Relaxed structures: BaPdCl4

In BaPdCl4, one Pd atom in 4 was replaced by Cu or Ag. All runs used one cell of 24 atoms, in which the atoms and the lattice relaxed.

BaPdCl4 (Pbcn), relaxed in HSE06:
{"group": "Pbcn", "cell": {"a": 6.968, "b": 12.648, "c": 7.651}, "sites": [["Ba", "4c", 0, 0.3524, 0.25], ["Cl", "8d", 0.1124, 0.1711, 0.5263], ["Cl", "8d", 0.2068, 0.4381, 0.5945], ["Pd", "4a", 0, 0, 0]]}

BaPdCl4 (Pbcn), relaxed in PBEsol:
{"group": "Pbcn", "cell": {"a": 6.807, "b": 12.389, "c": 7.493}, "sites": [["Ba", "4c", 0, 0.353, 0.25], ["Cl", "8d", 0.112, 0.1736, 0.5294], ["Cl", "8d", 0.205, 0.4357, 0.6019], ["Pd", "4a", 0, 0, 0]]}

Cu substituting for Pd in BaPdCl4 (Pbcn), 1 in 4, spin-polarized, relaxed in HSE06:
24
Lattice="-6.9712 -0.0009 -0.006 -0.0067 0.0246 -7.6129 -0.0016 -12.6569 0.0399" pbc="T T T"
Cl -6.183 -10.475 -7.391
Cl -4.282 -4.14 -7.407
Cl -5.536 -7.089 -6.877
Cl -4.951 -0.753 -6.851
Ba -3.45 -10.763 -5.663
Ba -6.973 -4.436 -5.687
Cl -1.444 -7.087 -4.514
Cl -2.025 -0.745 -4.498
Cl -0.749 -10.496 -3.991
Cl -2.724 -4.148 -4.005
Pd -3.49 -6.317 -3.79
Cu -0.003 0.012 -3.806
Cl -4.256 -8.485 -3.574
Cl -6.231 -2.137 -3.588
Cl -4.954 -11.888 -3.081
Cl -5.536 -5.547 -3.065
Ba -0.006 -8.197 -1.892
Ba -3.53 -1.87 -1.916
Cl -2.029 -11.88 -0.728
Cl -1.443 -5.544 -0.702
Cl -2.698 -8.493 -0.172
Cl -0.796 -2.158 -0.188
Pd -3.486 -6.329 0.017
Pd 0 0 0

Cu substituting for Pd in BaPdCl4 (Pbcn), 1 in 4, spin-polarized, relaxed in PBEsol:
24
Lattice="-6.8125 -0.0034 -0.0063 -0.0069 0.0297 -7.4524 -0.0061 -12.3891 0.0487" pbc="T T T"
Cl -6.045 -10.218 -7.206
Cl -4.184 -4.016 -7.22
Cl -5.425 -6.965 -6.673
Cl -4.829 -0.763 -6.646
Ba -6.817 -4.343 -5.562
Ba -3.374 -10.544 -5.543
Cl -1.401 -6.964 -4.47
Cl -1.989 -0.753 -4.451
Cl -0.733 -10.25 -3.925
Cl -2.667 -4.027 -3.94
Pd -3.413 -6.181 -3.705
Cu -0.003 0.015 -3.726
Cl -4.158 -8.336 -3.47
Cl -6.093 -2.113 -3.485
Cl -4.837 -11.609 -2.959
Cl -5.424 -5.398 -2.94
Ba -3.452 -1.819 -1.867
Ba -0.009 -8.02 -1.848
Cl -1.996 -11.599 -0.764
Cl -1.4 -5.398 -0.737
Cl -2.642 -8.347 -0.19
Cl -0.781 -2.145 -0.204
Pd -3.409 -6.196 0.021
Pd 0 0 0

Cu substituting for Pd in BaPdCl4 (Pbcn), 1 in 4, spin-polarized, relaxed in r2SCAN:
24
Lattice="-6.923 -0.002 -0.0061 -0.0067 0.0304 -7.5017 -0.0036 -12.6284 0.0491" pbc="T T T"
Cl -6.14 -10.431 -7.27
Cl -4.245 -4.109 -7.276
Cl -5.503 -7.083 -6.713
Cl -4.916 -0.763 -6.686
Ba -3.429 -10.735 -5.577
Ba -6.923 -4.417 -5.597
Cl -1.43 -7.082 -4.503
Cl -2.009 -0.746 -4.481
Cl -0.724 -10.465 -3.959
Cl -2.72 -4.119 -3.969
Cu -0.003 0.015 -3.751
Pd -3.467 -6.3 -3.729
Cl -4.214 -8.481 -3.49
Cl -6.209 -2.136 -3.5
Cl -4.925 -11.854 -2.977
Cl -5.503 -5.518 -2.955
Ba -0.01 -8.183 -1.862
Ba -3.504 -1.865 -1.882
Cl -2.017 -11.837 -0.773
Cl -1.43 -5.517 -0.746
Cl -2.688 -8.491 -0.182
Cl -0.793 -2.169 -0.189
Pd -3.463 -6.315 0.022
Pd 0 0 0

Ag substituting for Pd in BaPdCl4 (Pbcn), 1 in 4, spin-polarized, relaxed in HSE06:
24
Lattice="-7.0338 0.0198 -0.0296 -0.0325 0.0073 -7.5773 0.0362 -12.7488 0.0123" pbc="T T T"
Cl -6.253 -10.556 -7.384
Cl -4.316 -4.189 -7.388
Cl -5.587 -7.134 -6.891
Cl -5.032 -0.744 -6.85
Ba -3.491 -10.837 -5.687
Ba -7.042 -4.481 -5.703
Cl -2.165 -0.809 -4.56
Cl -1.458 -7.123 -4.498
Cl -0.816 -10.465 -4.002
Cl -2.731 -4.195 -3.979
Pd -3.515 -6.361 -3.797
Ag -0.016 0.004 -3.789
Cl -4.299 -8.527 -3.616
Cl -6.214 -2.256 -3.593
Cl -5.572 -5.598 -3.096
Cl -4.865 -11.913 -3.035
Ba 0.012 -8.241 -1.891
Ba -3.54 -1.884 -1.908
Cl -1.998 -11.978 -0.745
Cl -1.443 -5.588 -0.704
Cl -2.714 -8.532 -0.206
Cl -0.778 -2.166 -0.211
Pd -3.499 -6.364 -0.009
Pd 0 0 0

Ag substituting for Pd in BaPdCl4 (Pbcn), 1 in 4, spin-polarized, relaxed in PBEsol:
24
Lattice="-6.8822 0.0103 -0.0331 -0.0363 0.0089 -7.3996 0.0187 -12.4936 0.015" pbc="T T T"
Cl -6.134 -10.323 -7.188
Cl -4.233 -4.079 -7.195
Cl -5.49 -7.022 -6.673
Cl -4.923 -0.764 -6.625
Ba -3.43 -10.641 -5.555
Ba -0.022 -4.409 -5.543
Cl -2.138 -0.829 -4.51
Cl -1.424 -7.008 -4.445
Cl -0.81 -10.221 -3.936
Cl -2.689 -4.083 -3.91
Pd -3.45 -6.237 -3.709
Ag -0.018 0.004 -3.7
Cl -4.211 -8.391 -3.508
Cl -6.089 -2.253 -3.482
Cl -5.476 -5.467 -2.973
Cl -4.762 -11.646 -2.907
Ba -6.878 -8.066 -1.875
Ba -3.47 -1.834 -1.862
Cl -1.976 -11.71 -0.793
Cl -1.409 -5.452 -0.745
Cl -2.666 -8.396 -0.222
Cl -0.766 -2.151 -0.229
Pd -3.432 -6.242 -0.009
Pd 0 0 0

Ag substituting for Pd in BaPdCl4 (Pbcn), 1 in 4, spin-polarized, relaxed in r2SCAN:
24
Lattice="-6.9966 0.0134 -0.0351 -0.0388 0.0094 -7.4442 0.0244 -12.7358 0.0156" pbc="T T T"
Cl -6.24 -10.535 -7.241
Cl -4.294 -4.171 -7.238
Cl -5.573 -7.14 -6.713
Cl -5.017 -0.759 -6.663
Ba -3.485 -10.832 -5.592
Ba -0.02 -4.488 -5.574
Cl -1.456 -7.128 -4.477
Cl -2.161 -0.824 -4.538
Cl -0.812 -10.438 -3.958
Cl -2.736 -4.177 -3.927
Pd -3.506 -6.357 -3.732
Ag -0.019 0.005 -3.722
Cl -4.275 -8.536 -3.537
Cl -6.199 -2.275 -3.506
Cl -5.555 -5.585 -2.987
Cl -4.85 -11.889 -2.925
Ba 0.006 -8.239 -1.855
Ba -3.526 -1.881 -1.872
Cl -1.994 -11.954 -0.801
Cl -1.438 -5.573 -0.75
Cl -2.717 -8.542 -0.226
Cl -0.771 -2.178 -0.223
Pd -3.486 -6.361 -0.01
Pd 0 0 0
